Relaxed structures: MoSi2C3

Films of MoSi2C3 with (010) faces were cut to different thicknesses. Each has the bulk's composition, and bare surfaces. Indices refer to the conventional cell of the ordered crystal (Imm2). The in-plane lattice was held at the bulk's, and all atoms relaxed.

MoSi2C3 (Imm2), relaxed in PBEsol (GPAW):
{"group": "Imm2", "cell": {"a": 3.03, "b": 9.591, "c": 4.606}, "sites": [["C", "2a", 0, 0, 0.9628], ["C", "4d", 0, 0.3203, 0.0081], ["Mo", "2b", 0, 0.5, 0.7763], ["Si", "4d", 0, 0.1674, 0.7474]]}

The (010) surface of MoSi2C3 (Imm2), 4.8 Å film, relaxed in PBEsol (GPAW):
6
Lattice="4.6067 0 0 0 3.0301 0 0 0 16.4435" pbc="T T F"
C 0.123 0 6.541
Si 0.931 1.515 6.952
Mo 3.651 0 8.222
C 2.301 1.515 8.222
Si 0.931 1.515 9.492
C 0.123 0 9.903

The (010) surface of MoSi2C3 (Imm2), 9.6 Å film, relaxed in PBEsol (GPAW):
12
Lattice="4.6067 0 0 0 3.0301 0 0 0 21.2369" pbc="T T F"
C 0.01 0 6.565
Si 0.811 1.515 7.014
Mo 3.597 0 8.236
C 2.215 1.515 8.198
Si 1.257 1.515 9.845
C 0.173 0 9.934
C 2.476 1.515 11.302
Si 3.56 0 11.392
C 4.518 0 13.039
Mo 1.293 1.515 13.001
Si 3.114 0 14.223
C 2.313 1.515 14.672

The (010) surface of MoSi2C3 (Imm2), 14.4 Å film, relaxed in PBEsol (GPAW):
18
Lattice="4.6067 0 0 0 3.0301 0 0 0 26.0303" pbc="T T F"
C 4.559 0 6.568
Si 0.755 1.515 7.015
Mo 3.545 0 8.24
C 2.163 1.515 8.19
Si 1.211 1.515 9.836
C 0.129 0 9.934
C 2.44 1.515 11.292
Si 3.546 0 11.406
C 4.541 0 13.015
Mo 1.374 1.515 13.015
Si 3.546 0 14.624
C 2.44 1.515 14.738
C 0.129 0 16.096
Si 1.211 1.515 16.194
Mo 3.545 0 17.79
C 2.163 1.515 17.84
Si 0.755 1.515 19.015
C 4.559 0 19.463

The (010) surface of MoSi2C3 (Imm2), 19.2 Å film, relaxed in PBEsol (GPAW):
24
Lattice="4.6067 0 0 0 3.0301 0 0 0 30.8238" pbc="T T F"
C 4.534 0 6.565
Si 0.729 1.515 7.014
Mo 3.519 0 8.236
C 2.136 1.515 8.19
Si 1.182 1.515 9.835
C 0.1 0 9.933
C 2.41 1.515 11.291
Si 3.516 0 11.404
C 4.516 0 13.008
Mo 1.35 1.515 13.016
Si 3.527 0 14.618
C 2.425 1.515 14.738
C 0.121 0 16.086
Si 1.224 1.515 16.206
Mo 3.654 0 17.807
C 2.212 1.515 17.816
Si 1.213 1.515 19.42
C 0.107 0 19.533
C 2.403 1.515 20.891
Si 3.485 0 20.989
C 4.439 0 22.634
Mo 1.215 1.515 22.587
Si 3.032 0 23.81
C 2.231 1.515 24.258
